Computed properties of Ba2PbSnO6 (Fm-3m)

This crystal was modelled from Ba2TiSnO6 (Fm-3m; itself made from BaTiO3 by substitution) by replacing Ti by Pb.

How was it computed?
The geometry is from PBE (VASP, 520 eV cutoff) under symmetry constraints. Single-point runs followed with the hybrid HSE06 (our DFT code). Values from the machine-learned potential MACE-MPA-0 follow a separate relaxation.

Computing times, on virtual CPUs of a shared Intel Xeon (Granite Rapids) server
Method | k-points | One run
PBE (VASP) | 5×5×5 | not given
r2SCAN (our DFT code) | 5×5×5 | 39 s on 1 CPU
HSE06 (our DFT code) | 3×3×3 | 49 s on 1 CPU
MACE-MPA-0 | n/a | under 1 s on 1 CPU
One run is the wall time to compute the 10-atom cell from scratch, at fixed geometry with those k-points, plus any analysis of its bands, orbitals and charges, which differs between methods.

A machine-learned potential finds that this structure, once disturbed, distorts and gains at least 7 meV per atom. Spin-orbit coupling is left out of the properties listed below, though the crystal holds Pb.

What does the calculation predict?
Band gap (eV): PBE gives 0.00, HSE06 gives 0.36
Formation energy (eV/atom): PBE gives −1.915, MACE-MPA-0 gives −2.074
Volume per atom (Å³): PBE gives 15.60, MACE-MPA-0 gives 15.52
Bulk modulus (GPa): PBE gives 114, MACE-MPA-0 gives 120
Highest TO phonon at Γ (cm⁻¹): PBE gives 659, MACE-MPA-0 gives 671

It has no band gap in PBE. LDA in the program GPAW disagrees on the volume per atom, giving 14.35 Å³.

What is known of its stability?
At 0 K, PBE finds it unstable, with imaginary vibration at the zone centre (down to 127i cm⁻¹).

Where are the atoms?
data_Ba2PbSnO6
_symmetry_space_group_name_H-M 'Fm-3m'
_symmetry_Int_Tables_number 225
_cell_length_a 8.545
_cell_length_b 8.545
_cell_length_c 8.545
_cell_angle_alpha 90
_cell_angle_beta 90
_cell_angle_gamma 90
loop_
_atom_site_label
_atom_site_fract_x
_atom_site_fract_y
_atom_site_fract_z
O1 0 0 0.2559
Pb1 0 0 0
Sn1 0 0 0.5
Ba1 0.25 0.25 0.25